Computed properties of PtCo2Rh3Al6 (Cmmm)

This crystal was modelled from IrCo5Al6 (Cmmm) by replacing Ir by Pt, then replacing 60% of the Co by Rh in an ordered pattern.

We optimised the atoms and lattice with plane-wave PBEsol in our DFT code, keeping the symmetry. We then ran the hybrid HSE06 (our DFT code) on the result. For comparison we relaxed it with the machine-learned potential PET-OMat-S.

Computing times, on virtual CPUs of a shared AMD EPYC server
Method | k-points | One run
PBEsol (our DFT code) | 8×8×5 | 1.7 min on 1 CPU
r2SCAN (VASP) | 8×8×5 | not given
HSE06 (our DFT code) | 8×8×5 | 1.7 min on 16 CPUs
PET-OMat-S | n/a | under 1 s on 1 CPU
PBEsol+DMFT (w2dynamics) | 10×6×10 | not given
One run is the wall time to compute the 12-atom cell from scratch, at fixed geometry with those k-points, plus any analysis of its bands, orbitals and charges, which differs between methods. DMFT's k-points and times are for primitive cells, which can have fewer atoms, and one run covers its bands and all the iterations of its loop.

HSE06 tends to make a metal's bands too wide and its moments too large, so a GGA is often nearer to measurement. Bulk PtCo2Rh3Al6 was computed with parallel spins. At its relaxed geometry under PBEsol, one antiparallel start ends within 15 meV per magnetic atom, so the true order is left open.

The crystal is orthorhombic (Cmmm). Its primitive cell in extended XYZ format, in Å:
12
Lattice="2.0622 -6.176 0 2.0622 6.176 0 0 0 6.0019" pbc="T T T"
Al 2.062 0 1.428
Al 2.062 0 4.573
Al 2.062 -4.056 1.414
Al 2.062 4.056 4.588
Al 2.062 4.056 1.414
Al 2.062 -4.056 4.588
Rh 0 0 0
Rh 2.062 -2.045 3.001
Rh 2.062 2.045 3.001
Co 2.062 -2.047 0
Co 2.062 2.047 0
Pt 0 0 3.001

Formation energy (eV/atom): PBEsol gives −0.887, PET-OMat-S gives −0.881
Spin moment per atom (μB): PBEsol gives 0.08, HSE06 gives 0.13
Volume per atom (Å³): PBEsol gives 12.74, PET-OMat-S gives 13.12
Bulk modulus (GPa): PET-OMat-S gives 181

It has no band gap in PBEsol, and the states at the Fermi level are mainly Co d and Rh d. It has none in HSE06 either. The hybrid HISS in our DFT code has no result, as its electronic state failed the program's own checks. Dynamical mean-field theory (PBEsol+DMFT in w2dynamics; U = 7.3 eV and J = 0.88 eV on Co d; U = 4.5 eV and J = 0.67 eV on Rh d) describes the paramagnet at 600 K. Such results depend on U and J. The paramagnet is a Fermi liquid. It has a mass enhancement of 1.4 and no large unscreened d moment.

At 0 K, PET-OMat-S finds no imaginary vibration at the zone centre. Its PBEsol energy of mixing from PtCo5Al6 and PtRh5Al6 in the Cmmm structure is +12 meV/atom.